Relaxed structures: NiS6F2

In NiS6F2, one F atom in 8 was replaced by O or Cl. All runs used one cell of 36 atoms, in which the atoms and the lattice relaxed.

NiS6F2 (C2/m), relaxed in r2SCAN+rVV10:
{"group": "C2/m", "cell": {"a": 7.807, "b": 11.194, "c": 4.055, "beta": 108.77}, "sites": [["F", "4g", 0, 0.1595, 0], ["Ni", "2a", 0, 0, 0], ["S", "4i", 0.2447, 0, 0.4545], ["S", "8j", 0.1213, 0.3532, 0.6883]]}

NiS6F2 (C2/m), relaxed in rVV10:
{"group": "C2/m", "cell": {"a": 7.866, "b": 11.265, "c": 4.081, "beta": 108.02}, "sites": [["F", "4g", 0, 0.1617, 0], ["Ni", "2a", 0, 0, 0], ["S", "4i", 0.2411, 0, 0.4576], ["S", "8j", 0.1203, 0.3514, 0.6868]]}

O substituting for F in NiS6F2 (C2/m), 1 in 8, spin-polarized, relaxed in r2SCAN+rVV10:
36
Lattice="5.8965 -2.4979 -5.6264 -5.1148 -6.7977 -0.5427 -5.1024 4.0008 -6.6749" pbc="T T T"
S -2.985 -1.472 -11.248
S 1.885 0.539 -10.674
S -2.183 -2.443 -9.672
S -4.311 -5.463 -9.557
S -3.228 1.256 -9.434
S -0.229 -5.421 -9.209
S -7.326 -1.776 -8.468
S -3.485 -6.443 -8.004
S -3.254 -1.65 -8.027
S -2.403 0.301 -7.864
O -6.069 -4.146 -7.765
S 0.538 -6.396 -7.62
S 0.763 -1.58 -7.628
F -1.971 -4.114 -7.427
F 1.992 -4.05 -7.004
Ni -6.187 -2.743 -6.834
Ni -2.133 -2.645 -6.423
Ni 1.868 -2.566 -6.02
F -6.312 -1.251 -5.844
Ni 5.869 -2.501 -5.626
F -2.296 -1.171 -5.422
F 0.667 -7.799 -5.197
S -5.046 -3.74 -5.219
S -4.853 1.101 -5.214
S -1.879 -5.577 -4.973
F 1.743 -1.084 -5.036
S -0.813 1.145 -4.881
S -1.029 -3.635 -4.796
S 2.971 -3.536 -4.401
S -4.05 0.12 -3.645
S -1.112 -6.591 -3.399
S -0.05 0.178 -3.276
S -2.144 -2.843 -3.177
S -6.245 -5.815 -2.173
S -1.375 -3.838 -1.601
F 0.06 -1.504 -0.966

O substituting for F in NiS6F2 (C2/m), 1 in 8, spin-polarized, relaxed in rVV10:
36
Lattice="5.9454 -2.4928 -5.6368 -5.1629 -6.811 -0.5378 -5.2062 4.064 -6.7834" pbc="T T T"
S -3.061 -1.434 -11.361
S 1.851 0.618 -10.782
S -2.24 -2.402 -9.773
S -4.407 -5.391 -9.587
S -3.331 1.34 -9.52
S -0.252 -5.385 -9.26
S -7.47 -1.759 -8.566
S -3.541 -6.386 -8.05
S -3.328 -1.611 -8.081
O -6.166 -4.169 -7.886
S -2.471 0.411 -7.939
S 0.528 -6.357 -7.659
S 0.725 -1.555 -7.662
F -2.009 -4.1 -7.509
F 1.993 -4.06 -7.056
Ni -6.286 -2.734 -6.934
Ni -2.181 -2.609 -6.479
Ni 1.866 -2.547 -6.051
F -6.414 -1.211 -5.923
Ni 5.914 -2.492 -5.629
F -2.357 -1.115 -5.451
S -5.102 -3.722 -5.31
S -4.95 1.13 -5.293
F 0.672 -7.77 -5.186
S -1.913 -5.596 -5.023
F 1.739 -1.035 -5.048
S -1.048 -3.601 -4.854
S -0.848 1.131 -4.932
S 3.005 -3.512 -4.423
S -4.126 0.139 -3.719
S -1.123 -6.612 -3.446
S -0.063 0.165 -3.322
S -2.188 -2.826 -3.177
S -6.327 -5.83 -2.164
S -1.405 -3.833 -1.598
F 0.05 -1.533 -0.97

Cl substituting for F in NiS6F2 (C2/m), 1 in 8, relaxed in r2SCAN+rVV10:
36
Lattice="5.8865 -2.599 -5.7149 -5.138 -6.9743 -0.635 -5.0863 3.9875 -6.7008" pbc="T T T"
Ni -4.282 -5.587 -13
F -4.417 -4.126 -11.98
S -2.992 -1.716 -11.421
S 1.983 0.355 -10.794
S -4.238 -5.819 -9.797
S -2.213 -2.681 -9.832
S -3.271 1.037 -9.636
S -0.355 -5.644 -9.255
S -7.28 -1.753 -8.478
S -3.366 -1.897 -8.219
Cl -6.175 -4.508 -7.962
S -2.553 0.042 -8.025
S 0.773 -1.767 -7.78
S 0.476 -6.621 -7.693
F -4.909 2.528 -7.676
S 1.64 0.15 -7.568
F -2.169 -4.321 -7.481
F 1.952 -4.248 -7.137
Ni -6.213 -2.732 -6.823
Ni -2.244 -2.789 -6.561
Ni 1.857 -2.758 -6.156
F -6.255 -1.226 -5.859
F -2.315 -1.263 -5.635
S -5.892 -5.781 -5.372
S -4.792 1.031 -5.28
S -5.139 -3.766 -5.201
F 1.767 -1.268 -5.176
S -2.011 -5.636 -5.051
S -1.108 -3.708 -4.945
S 2.939 -3.755 -4.534
S -4.02 0.032 -3.709
S -1.205 -6.6 -3.495
S -2.141 -2.873 -3.284
S 0.051 0.245 -3.166
S -6.216 -5.98 -2.158
S -1.309 -3.817 -1.702

Cl substituting for F in NiS6F2 (C2/m), 1 in 8, relaxed in rVV10:
36
Lattice="5.9276 -2.6087 -5.7426 -5.1604 -6.9861 -0.6308 -5.1731 4.0559 -6.8105" pbc="T T T"
Ni -4.368 -5.538 -13.129
F -4.534 -4.061 -12.074
S -3.056 -1.697 -11.554
S -2.252 -2.659 -9.96
S -4.277 -5.772 -9.875
S -3.358 1.104 -9.747
S -0.365 -5.606 -9.305
S -7.402 -1.707 -8.561
S -3.524 -6.791 -8.273
S -3.434 -1.885 -8.293
Cl -6.232 -4.486 -8.057
S -2.63 0.11 -8.117
S -0.357 -8.6 -7.902
S 0.75 -1.763 -7.842
F -4.988 2.576 -7.815
S 0.476 -6.598 -7.738
F -2.196 -4.335 -7.555
F 1.97 -4.273 -7.208
Ni -6.285 -2.683 -6.901
Ni -2.262 -2.764 -6.627
Ni 1.861 -2.754 -6.206
F -6.341 -1.143 -5.918
F -2.313 -1.195 -5.702
S -5.937 -5.786 -5.433
S -4.856 1.05 -5.371
S -5.164 -3.711 -5.273
F 1.751 -1.236 -5.201
S -3.954 3.026 -5.189
S -2.017 -5.669 -5.096
S -1.097 -3.685 -5.003
S 2.973 -3.749 -4.572
S -4.059 0.048 -3.795
S -1.21 -6.631 -3.525
S -2.164 -2.852 -3.299
S 0.029 0.239 -3.225
S -1.328 -3.793 -1.697
